Relaxed structures: Sn3S4Se2

The amount of As in a sheet of Sn3S4Se2 was varied, by putting it in place of one Se atom in cells of 27 and 18 atoms. In each cell the atoms and the in-plane lattice relaxed.

As substituting for Se in a sheet of Sn3S4Se2, 16.7% As, relaxed in r2SCAN (VASP):
27
Lattice="8.5083 7.2628 0 -10.599 3.5778 0 0 0 16.2805" pbc="T T F"
As -9.535 3.783 6.44
Se 0.369 3.789 6.483
Se -0.339 7.461 6.483
S -5.929 2.566 6.645
S -6.64 6.254 6.645
S -3.176 5.009 6.713
S 3.237 6.246 6.691
S -2.484 1.377 6.755
S -3.885 8.639 6.755
Sn -7.43 4.189 8.039
Sn -3.915 2.985 8.146
Sn 2.519 4.222 8.115
Sn -1.051 5.419 8.124
Sn -4.614 6.614 8.146
Sn 1.817 7.858 8.115
Sn -0.331 1.752 8.201
Sn 5.29 6.642 8.198
Sn -1.747 9.091 8.201
S 1.081 5.83 9.532
S 1.813 2.248 9.585
S -5.359 4.588 9.554
S 4.568 4.621 9.622
S 3.868 8.25 9.622
S 0.429 9.428 9.585
Se -1.746 3.411 9.758
Se -2.443 7.024 9.758
Se 7.409 7.051 9.875

As substituting for Se in a sheet of Sn3S4Se2, 16.7% As, relaxed in PBEsol (VASP):
27
Lattice="8.4513 7.2 0 -10.5228 3.5408 0 0 0 16.2805" pbc="T T F"
As -9.472 3.743 6.433
Se 0.369 3.743 6.471
Se -0.337 7.403 6.471
S -5.884 2.541 6.628
S -6.588 6.194 6.628
S -2.454 1.363 6.742
S -3.147 4.963 6.695
S 3.218 6.191 6.676
S -3.843 8.563 6.742
Sn -7.377 4.147 8.039
Sn -3.884 2.956 8.142
Sn 2.501 4.181 8.11
Sn -1.039 5.37 8.119
Sn -4.577 6.552 8.142
Sn 1.805 7.789 8.11
Sn -0.327 1.732 8.213
Sn 5.257 6.584 8.198
Sn -1.73 9.012 8.213
S 1.072 5.777 9.541
S 1.803 2.228 9.604
S -5.323 4.544 9.563
S 4.536 4.577 9.631
S 3.841 8.179 9.631
S 0.431 9.343 9.604
Se -1.738 3.383 9.771
Se -2.427 6.954 9.771
Se 7.348 6.987 9.898

As substituting for Se in a sheet of Sn3S4Se2, 25% As, spin-polarized, relaxed in r2SCAN (VASP):
18
Lattice="9.8949 0.0115 0 -1.4105 7.22 0 0 0 16.2805" pbc="T T F"
As 1.077 0.209 6.436
Se 0.355 3.837 6.484
S 7.383 1.41 6.722
S 3.924 2.648 6.656
S 6.717 5.028 6.729
S 3.242 6.206 6.671
Sn 3.18 0.595 8.099
Sn 9.548 1.777 8.147
Sn 5.973 3.012 8.144
Sn 2.498 4.215 8.122
Sn -1.052 5.461 8.194
Sn 5.274 6.615 8.159
S 5.238 1 9.586
S 1.791 2.231 9.581
S 4.569 4.602 9.611
S 1.109 5.794 9.604
Se 8.153 3.413 9.746
Se 7.38 7.032 9.835

As substituting for Se in a sheet of Sn3S4Se2, 25% As, spin-polarized, relaxed in PBEsol (VASP):
18
Lattice="9.8115 0.0109 0 -1.3989 7.1567 0 0 0 16.2805" pbc="T T F"
As 1.066 0.192 6.423
Se 0.349 3.808 6.473
S 3.887 2.627 6.641
S 7.33 1.401 6.702
S 6.674 4.984 6.713
S 3.213 6.153 6.655
Sn 3.144 0.591 8.098
Sn -0.336 1.75 8.146
Sn 5.924 2.984 8.141
Sn 2.474 4.18 8.122
Sn 5.232 6.558 8.15
Sn -1.043 5.412 8.207
S 5.193 0.989 9.593
S 1.773 2.215 9.601
S 4.533 4.563 9.619
S 1.1 5.742 9.627
Se 8.081 3.375 9.763
Se 7.309 6.974 9.851
